Relaxed structures: NbRu2Ni

Biaxial strain was applied to NbRu2Ni in the (100) plane. Positive strain is tensile. The atoms and the rest of the lattice relaxed, so that the only stress is the imposed one.

NbRu2Ni (P4/mmm), relaxed in r2SCAN (VASP):
{"group": "P4/mmm", "cell": {"a": 3.838, "c": 3.723}, "sites": [["Nb", "1a", 0, 0, 0], ["Ni", "1c", 0.5, 0.5, 0], ["Ru", "2e", 0, 0.5, 0.5]]}

NbRu2Ni (P4/mmm), relaxed in PBEsol (Quantum ESPRESSO):
{"group": "P4/mmm", "cell": {"a": 3.809, "c": 3.712}, "sites": [["Nb", "1a", 0, 0, 0], ["Ni", "1c", 0.5, 0.5, 0], ["Ru", "2e", 0, 0.5, 0.5]]}

NbRu2Ni (P4/mmm), -1.2% biaxial strain in the (100) plane, relaxed in r2SCAN (VASP):
{"group": "Pmmm", "cell": {"a": 3.678, "b": 3.792, "c": 3.884}, "sites": [["Nb", "1a", 0, 0, 0], ["Ni", "1g", 0, 0.5, 0.5], ["Ru", "1d", 0.5, 0, 0.5], ["Ru", "1f", 0.5, 0.5, 0]]}

NbRu2Ni (P4/mmm), -1.2% biaxial strain in the (100) plane, relaxed in PBEsol (Quantum ESPRESSO):
{"group": "Pmmm", "cell": {"a": 3.668, "b": 3.763, "c": 3.854}, "sites": [["Nb", "1a", 0, 0, 0], ["Ni", "1g", 0, 0.5, 0.5], ["Ru", "1d", 0.5, 0, 0.5], ["Ru", "1f", 0.5, 0.5, 0]]}

NbRu2Ni (P4/mmm), -2.4% biaxial strain in the (100) plane, relaxed in r2SCAN (VASP):
{"group": "Pmmm", "cell": {"a": 3.634, "b": 3.746, "c": 3.93}, "sites": [["Nb", "1a", 0, 0, 0], ["Ni", "1g", 0, 0.5, 0.5], ["Ru", "1d", 0.5, 0, 0.5], ["Ru", "1f", 0.5, 0.5, 0]]}

NbRu2Ni (P4/mmm), -2.4% biaxial strain in the (100) plane, relaxed in PBEsol (Quantum ESPRESSO):
{"group": "Pmmm", "cell": {"a": 3.623, "b": 3.717, "c": 3.899}, "sites": [["Nb", "1a", 0, 0, 0], ["Ni", "1g", 0, 0.5, 0.5], ["Ru", "1d", 0.5, 0, 0.5], ["Ru", "1f", 0.5, 0.5, 0]]}

NbRu2Ni (P4/mmm), -3.6% biaxial strain in the (100) plane, relaxed in r2SCAN (VASP):
{"group": "Pmmm", "cell": {"a": 3.589, "b": 3.7, "c": 3.979}, "sites": [["Nb", "1a", 0, 0, 0], ["Ni", "1g", 0, 0.5, 0.5], ["Ru", "1d", 0.5, 0, 0.5], ["Ru", "1f", 0.5, 0.5, 0]]}

NbRu2Ni (P4/mmm), -3.6% biaxial strain in the (100) plane, relaxed in PBEsol (Quantum ESPRESSO):
{"group": "Pmmm", "cell": {"a": 3.578, "b": 3.672, "c": 3.946}, "sites": [["Nb", "1a", 0, 0, 0], ["Ni", "1g", 0, 0.5, 0.5], ["Ru", "1d", 0.5, 0, 0.5], ["Ru", "1f", 0.5, 0.5, 0]]}

NbRu2Ni (P4/mmm), -3.6% biaxial strain in the (100) plane, other dimensions held, relaxed in r2SCAN (VASP):
{"group": "Pmmm", "cell": {"a": 3.589, "b": 3.7, "c": 3.838}, "sites": [["Nb", "1a", 0, 0, 0], ["Ni", "1g", 0, 0.5, 0.5], ["Ru", "1d", 0.5, 0, 0.5], ["Ru", "1f", 0.5, 0.5, 0]]}

NbRu2Ni (P4/mmm), -3.6% biaxial strain in the (100) plane, other dimensions held, relaxed in PBEsol (Quantum ESPRESSO):
{"group": "Pmmm", "cell": {"a": 3.578, "b": 3.672, "c": 3.809}, "sites": [["Nb", "1a", 0, 0, 0], ["Ni", "1g", 0, 0.5, 0.5], ["Ru", "1d", 0.5, 0, 0.5], ["Ru", "1f", 0.5, 0.5, 0]]}
